Relaxed structures: Os

In pure Os, every Os atom was replaced by Y, Ru or Re. Each began in the structure of Os, and the atoms and the lattice relaxed within its symmetry.

Os (P63/mmc), relaxed in PBE (CP2K):
{"group": "P6_3/mmc", "cell": {"a": 2.744, "c": 4.332}, "sites": [["Os", "2c", "1/3", "2/3", 0.25]]}

Y (P63/mmc), relaxed in PBE (CP2K):
{"group": "P6_3/mmc", "cell": {"a": 3.658, "c": 5.702}, "sites": [["Y", "2c", "1/3", "2/3", 0.25]]}
